Trigonal SnCd4STe4 from first principles

This crystal was derived from SnGe4STe4 (R3m; itself made from SnGe4SeTe4 by substitution) by replacing Ge by Cd.

How was it computed?
VASP relaxed the cell in rev-vdW-DF2, with PBE PAW potentials (S, Cd, Sn_d, Te), a 500 eV cutoff, Gaussian smearing of 0.1 eV.

Computing times, on virtual CPUs of a shared server
Method | k-points | One run
rev-vdW-DF2 (VASP) | 8×8×8 | 2.4 min on 12 CPUs
revTPSS (VASP) | 8×8×8 | 27 min on 6 CPUs
One run is the wall time to compute the 10-atom cell from scratch, at fixed geometry with those k-points, plus any analysis of its bands, orbitals and charges, which differs between methods.

The density of states is a broadened average over interpolated bands, and can be 20% or more from the value at the Fermi level itself. The formation energy's elemental references include the S8 molecule.

Where are the atoms?
The crystal is trigonal (R3m). Its primitive cell in fractional coordinates:
a, b, c = 4.263, 4.263, 17.48 Å; α, β, γ = 97°, 90°, 120°
S 0.8973 0.7946 0.6919
Cd 0.2028 0.4056 0.6084
Cd 0.8018 0.6036 0.4054
Cd 0.4006 0.8012 0.2018
Cd 0.9994 0.9988 0.9982
Sn 0.5942 0.1884 0.7826
Te 0.5028 0.0056 0.5083
Te 0.1009 0.2018 0.3027
Te 0.6988 0.3977 0.0965
Te 0.2979 0.5958 0.8938

What does the calculation predict?
Method | Formation energy (eV/atom) | Volume per atom (Å³) | Density of states at E_F (states/eV per atom)
rev-vdW-DF2 | −0.336 | 27.23 | 0.25

It has no band gap in rev-vdW-DF2.